Sc4RhPd2Au (R-3m)

The starting structure is a calculated one from the Alexandria database (agm004803770).

The geometry is from r2SCAN (our DFT code, 500 eV cutoff) under symmetry constraints. Single-point runs followed with the hybrid HSE06 (our DFT code). Values from PBEsol (our DFT code) and the machine-learned potential PET-OMAD-S follow a separate relaxation.

Computing times, on virtual CPUs of a shared Intel Xeon server
Method | k-points | One run
r2SCAN (our DFT code) | 10×10×10 | 2.2 min on 4 CPUs
r2SCAN (VASP) | 10×10×10 | not given
PBEsol (our DFT code) | 10×10×10 | 5.7 min on 1 CPU
HSE06 (our DFT code) | 10×10×10 | 2.5 min on 16 CPUs
PET-OMAD-S | n/a | under 1 s on 1 CPU
One run is the wall time to compute the 8-atom cell from scratch, at fixed geometry with those k-points, plus any analysis of its bands, orbitals and charges, which differs between methods.

HSE06 tends to make a metal's bands too wide and its moments too large, so a GGA is often nearer to measurement. The density of states is a broadened average over interpolated bands, and can be 20% or more from the value at the Fermi level itself.

{"space_group": "R-3m (No. 166, hexagonal axes)", "abc_angstrom": [4.659, 4.659, 22.92], "angles": [90, 90, 120], "sites": [["Sc", "6c", 0, 0, 0.1213], ["Sc", "6c", 0, 0, 0.3724], ["Rh", "3a", 0, 0, 0], ["Pd", "6c", 0, 0, 0.2523], ["Au", "3b", 0, 0, 0.5]]}

Property | Method and value
Formation energy (eV/atom) | r2SCAN gives −0.947, PBEsol gives −0.894, PET-OMAD-S gives −0.904
Volume per atom (Å³) | r2SCAN gives 17.96, PBEsol gives 17.52, PET-OMAD-S gives 17.45
Bulk modulus (GPa) | PBEsol gives 127, PET-OMAD-S gives 117
Density of states at E_F (states/eV per atom) | r2SCAN gives 0.59, HSE06 gives 0.48, PBEsol gives 0.65
Shear modulus (GPa) | PBEsol gives 42, PET-OMAD-S gives 40
Debye temperature from elasticity (K) | PBEsol gives 291, PET-OMAD-S gives 284
Highest phonon at Γ (cm⁻¹) | PBEsol gives 251, PET-OMAD-S gives 250

It has no band gap in r2SCAN. It has none in HSE06 either.

At 0 K, PBEsol finds no imaginary vibration at the zone centre.